Relaxed structures: In2Ga3Al3N8

Shear strain was applied to In2Ga3Al3N8 between [001] and [010]. The strain is the decrease of the right angle between them, in hundredths of a radian. Indices refer to the conventional cell of the ordered crystal (Pm). On the hexagonal axes of the simpler crystal in which Al and Ga aren't told apart, [001] is of the type <0001> and [010] is of the type <11-20>. Only the atoms relaxed in the strained cells.

In2Ga3Al3N8 (Pm), +1.12% shear strain between [001] and [010], relaxed in PBE (VASP):
16
Lattice="-0.0039 0 -5.6577 -0.0183 -3.2659 0 -10.6925 -0.0599 0" pbc="T T T"
N -8.494 -3.302 -5.605
In -10.677 -0.072 -5.638
Ga -5.333 -0.03 -5.649
N -3.376 -0.021 -5.616
Al -7.886 -3.302 -3.765
Al -2.809 -0.022 -3.763
N -0.928 -0.009 -3.762
N -5.976 -3.294 -3.722
N -8.471 -1.668 -2.881
N -3.435 -1.654 -2.877
In -10.678 -1.705 -2.849
Al -5.347 -1.662 -2.838
N -5.927 -1.662 -0.988
Ga -2.796 -1.655 -0.955
N -0.852 -1.642 -0.952
Ga -7.889 -1.67 -0.946

In2Ga3Al3N8 (Pm), +2.25% shear strain between [001] and [010], relaxed in PBE (VASP):
16
Lattice="-0.0039 0 -5.6577 -0.0367 -3.2659 0 -10.6925 -0.1203 0" pbc="T T T"
N -8.513 -3.338 -5.605
In -10.677 -0.145 -5.638
Ga -5.333 -0.06 -5.649
N -3.376 -0.042 -5.615
Al -7.905 -3.337 -3.765
Al -2.809 -0.043 -3.763
N -0.928 -0.018 -3.762
N -5.995 -3.323 -3.722
N -8.481 -1.703 -2.88
N -3.444 -1.675 -2.877
In -10.687 -1.778 -2.849
Al -5.356 -1.691 -2.838
N -5.936 -1.691 -0.988
Ga -2.805 -1.677 -0.955
N -0.862 -1.651 -0.952
Ga -7.899 -1.707 -0.946

In2Ga3Al3N8 (Pm), +3.38% shear strain between [001] and [010], relaxed in PBE (VASP):
16
Lattice="-0.0039 -0.0001 -5.6577 -0.0552 -3.2659 0 -10.6925 -0.1807 0" pbc="T T T"
N -8.532 -3.374 -5.604
Ga -5.388 -3.356 -5.649
In -10.676 -0.219 -5.638
N -3.376 -0.064 -5.615
Al -7.923 -3.373 -3.765
Al -2.809 -0.065 -3.763
N -0.927 -0.028 -3.762
N -6.013 -3.352 -3.723
N -8.491 -1.739 -2.88
N -3.453 -1.696 -2.876
In -10.696 -1.852 -2.849
Al -5.366 -1.72 -2.838
N -5.945 -1.72 -0.988
Ga -2.814 -1.699 -0.955
N -0.871 -1.661 -0.953
Ga -7.908 -1.744 -0.946
